Relaxed structures: TiV2Co9

In TiV2Co9, one V atom in 8 was replaced by Nb or Mo. All runs used one cell of 48 atoms, in which the atoms and the lattice relaxed.

TiV2Co9 (P4/mmm), relaxed in r2SCAN:
{"group": "P4/mmm", "cell": {"a": 3.497, "c": 10.49}, "sites": [["Co", "1c", 0.5, 0.5, 0], ["Co", "2e", 0, 0.5, 0.5], ["Co", "2h", 0.5, 0.5, 0.3359], ["Co", "4i", 0, 0.5, 0.1731], ["Ti", "1a", 0, 0, 0], ["V", "2g", 0, 0, 0.3335]]}

Nb substituting for V in TiV2Co9 (P4/mmm), 1 in 8, relaxed in r2SCAN:
{"group": "I4mm", "cell": {"a": 7.017, "c": 21.05}, "sites": [["Co", "8c", 0.2452, 0.2452, 0.668], ["Co", "8c", 0.2495, 0.2495, 0.8325], ["Co", "8c", 0.2495, 0.2495, 0.4995], ["Co", "8d", 0, 0.2492, 0.5859], ["Co", "8d", 0, 0.2493, 0.4133], ["Co", "8d", 0, 0.2494, 0.9137], ["Co", "8d", 0, 0.2494, 0.7506], ["Co", "8d", 0, 0.2555, 0.2518], ["Co", "8d", 0, 0.2558, 0.0846], ["Nb", "2a", 0, 0, 0.167], ["Ti", "2a", 0, 0, 0.0004], ["Ti", "2a", 0, 0, 0.4997], ["Ti", "4b", 0, 0.5, 0.499], ["V", "2a", 0, 0, 0.3329], ["V", "2a", 0, 0, 0.6667], ["V", "2a", 0, 0, 0.8335], ["V", "4b", 0, 0.5, 0.1666], ["V", "4b", 0, 0.5, 0.3344]]}

Nb substituting for V in TiV2Co9 (P4/mmm), 1 in 8, relaxed in PBEsol:
{"group": "I4mm", "cell": {"a": 6.994, "c": 20.974}, "sites": [["Co", "8c", 0.2452, 0.2452, 0.6679], ["Co", "8c", 0.2495, 0.2495, 0.8326], ["Co", "8c", 0.2495, 0.2495, 0.4995], ["Co", "8d", 0, 0.2492, 0.5859], ["Co", "8d", 0, 0.2493, 0.4133], ["Co", "8d", 0, 0.2494, 0.9137], ["Co", "8d", 0, 0.2494, 0.7506], ["Co", "8d", 0, 0.2555, 0.2518], ["Co", "8d", 0, 0.2559, 0.0846], ["Nb", "2a", 0, 0, 0.167], ["Ti", "2a", 0, 0, 0.0004], ["Ti", "2a", 0, 0, 0.4997], ["Ti", "4b", 0, 0.5, 0.499], ["V", "2a", 0, 0, 0.3328], ["V", "2a", 0, 0, 0.6667], ["V", "2a", 0, 0, 0.8335], ["V", "4b", 0, 0.5, 0.1667], ["V", "4b", 0, 0.5, 0.3344]]}

Mo substituting for V in TiV2Co9 (P4/mmm), 1 in 8, relaxed in r2SCAN:
{"group": "I4mm", "cell": {"a": 7.007, "c": 21.027}, "sites": [["Co", "8c", 0.248, 0.248, 0.6679], ["Co", "8c", 0.2498, 0.2498, 0.8323], ["Co", "8c", 0.2498, 0.2498, 0.4998], ["Co", "8d", 0, 0.2495, 0.9135], ["Co", "8d", 0, 0.2496, 0.4134], ["Co", "8d", 0, 0.2498, 0.5863], ["Co", "8d", 0, 0.2499, 0.7502], ["Co", "8d", 0, 0.2524, 0.2508], ["Co", "8d", 0, 0.2527, 0.0857], ["Mo", "2a", 0, 0, 0.1669], ["Ti", "2a", 0, 0, 0], ["Ti", "2a", 0, 0, 0.5], ["Ti", "4b", 0, 0.5, 0.4991], ["V", "2a", 0, 0, 0.3334], ["V", "2a", 0, 0, 0.6667], ["V", "2a", 0, 0, 0.8333], ["V", "4b", 0, 0.5, 0.1667], ["V", "4b", 0, 0.5, 0.3343]]}

Mo substituting for V in TiV2Co9 (P4/mmm), 1 in 8, relaxed in PBEsol:
{"group": "I4mm", "cell": {"a": 6.985, "c": 20.953}, "sites": [["Co", "8c", 0.248, 0.248, 0.6679], ["Co", "8c", 0.2498, 0.2498, 0.8323], ["Co", "8c", 0.2498, 0.2498, 0.4998], ["Co", "8d", 0, 0.2495, 0.9136], ["Co", "8d", 0, 0.2496, 0.4134], ["Co", "8d", 0, 0.2498, 0.5863], ["Co", "8d", 0, 0.2498, 0.7503], ["Co", "8d", 0, 0.2524, 0.2508], ["Co", "8d", 0, 0.2528, 0.0856], ["Mo", "2a", 0, 0, 0.1669], ["Ti", "2a", 0, 0, 0.0001], ["Ti", "2a", 0, 0, 0.5], ["Ti", "4b", 0, 0.5, 0.4991], ["V", "2a", 0, 0, 0.3333], ["V", "2a", 0, 0, 0.6667], ["V", "2a", 0, 0, 0.8333], ["V", "4b", 0, 0.5, 0.1667], ["V", "4b", 0, 0.5, 0.3343]]}
